Crystal record: Mg2Mn5Se2Te5 (R3m)

This crystal was modelled from Mg2Cd5Se2Te5 (R3m; itself made from CdTe by substitution) by replacing Cd by Mn.

We optimised the atoms and lattice with plane-wave r2SCAN in our DFT code, keeping the symmetry. We then ran the hybrid HSE06 (our DFT code) on the result. For comparison we relaxed it with PBEsol (our DFT code).

Computing times, on virtual CPUs of a shared AMD EPYC server
Method | k-points | One run
r2SCAN (our DFT code) | 8×8×8 | 2.7 min on 12 CPUs
r2SCAN (VASP) | 8×8×8 | not given
PBEsol (our DFT code) | 8×8×8 | 3.5 min on 6 CPUs
r2SCAN (our DFT code, second run) | 8×8×8 | 4.8 min on 8 CPUs
HSE06 (our DFT code) | 4×4×4 | 1.9 min on 16 CPUs
One run is the wall time to compute the 14-atom cell from scratch, at fixed geometry with those k-points, plus any analysis of its bands, orbitals and charges, which differs between methods.

Spin-orbit coupling is left out of the properties listed below, though the crystal holds Te. The formation energy's elemental references include antiferromagnetic fcc Mn. Bulk Mg2Mn5Se2Te5 was computed with parallel spins. At its relaxed geometry under PBEsol, the lower of two antiparallel starts ends about 175 meV per magnetic atom lower, so the moment, gap and stability given are not the ground state's.

Trigonal, R3m (No. 160, hexagonal axes), with a = 4.425 Å, c = 75.909 Å
Mg 3a (0, 0, 0.0048), 3a (0, 0, 0.4238)
Se 3a (0, 0, 0.3898), 3a (0, 0, 0.6808)
Mn 3a (0, 0, 0.2882), 3a (0, 0, 0.5722), 3a (0, 0, 0.8562), 3a (0, 0, 0.1402), 3a (0, 0, 0.7143)
Te 3a (0, 0, 0.9679), 3a (0, 0, 0.2520), 3a (0, 0, 0.5359), 3a (0, 0, 0.8199), 3a (0, 0, 0.1041)

Property | Method and value
Band gap (eV) | r2SCAN gives 0.69, HSE06 gives 1.36, PBEsol gives 0.00
Formation energy (eV/atom) | r2SCAN gives −0.790, PBEsol gives −0.216
Spin moment per atom (μB) | r2SCAN gives 1.79, HSE06 gives 1.79, PBEsol gives 1.76
Volume per atom (Å³) | r2SCAN gives 30.65, PBEsol gives 29.28

In r2SCAN the valence edge is mainly Te p; the conduction edge is mainly Mn d.

At 0 K, the machine-learned potential SevenNet-0 finds no imaginary vibration in a supercell of 56 atoms.